Crystal record: Ag8Al (I4/mmm)

The starting structure is a calculated one from the Alexandria database (agm003268281).

How was it computed?
The geometry is from r2SCAN (our DFT code, 500 eV cutoff) under symmetry constraints. Values from PBEsol (our DFT code) and the machine-learned potential PET-OMAD-S follow a separate relaxation.

Computing times, on virtual CPUs of a shared Intel Xeon server
Method | k-points | One run
r2SCAN (our DFT code) | 8×8×8 | 1.8 min on 1 CPU
r2SCAN (GPAW) | 8×8×8 | not given
PBEsol (our DFT code) | 8×8×8 | 1.7 min on 1 CPU
r2SCAN+D4 (our DFT code) | 8×8×8 | 80 s on 1 CPU
HSE06 (our DFT code) | 8×8×8 | 1.7 min on 16 CPUs
HISS (our DFT code) | 8×8×8 | 90 s on 16 CPUs
PET-OMAD-S | n/a | under 1 s on 1 CPU
One run is the wall time to compute the 9-atom cell from scratch, at fixed geometry with those k-points, plus any analysis of its bands, orbitals and charges, which differs between methods.

The density of states is a broadened average over interpolated bands, and can be 20% or more from the value at the Fermi level itself.

Where are the atoms?
The crystal is tetragonal (I4/mmm). Its primitive cell in JSON:
{"lattice_angstrom": [[-4.3199, 4.3199, 2.0513], [4.3199, -4.3199, 2.0513], [4.3199, 4.3199, -2.0513]], "species": ["Al", "Ag", "Ag", "Ag", "Ag", "Ag", "Ag", "Ag", "Ag"], "fractional": [[0.0, 0.0, 0.0], [0.3363, 0.3363, 0.6725], [0.6637, 0.6637, 0.3275], [0.3363, 0.6637, 0.0], [0.6637, 0.3363, 0.0], [0.0, 0.3307, 0.3307], [0.0, 0.6693, 0.6693], [0.3307, 0.0, 0.3307], [0.6693, 0.0, 0.6693]]}

What is known of its stability?
At 0 K, PBEsol finds no imaginary vibration at the zone centre.

What does the calculation predict?
Formation energy (eV/atom): r2SCAN gives −0.015, PBEsol gives −0.046, PET-OMAD-S gives −0.037
Volume per atom (Å³): r2SCAN gives 17.01, PBEsol gives 16.47, PET-OMAD-S gives 16.43
Bulk modulus (GPa): PBEsol gives 120, PET-OMAD-S gives 114
Density of states at E_F (states/eV per atom): r2SCAN gives 0.26, PBEsol gives 0.28
Highest phonon at Γ (cm⁻¹): PBEsol gives 202, PET-OMAD-S gives 198

It has no band gap in r2SCAN. It has none in HSE06 or HISS either.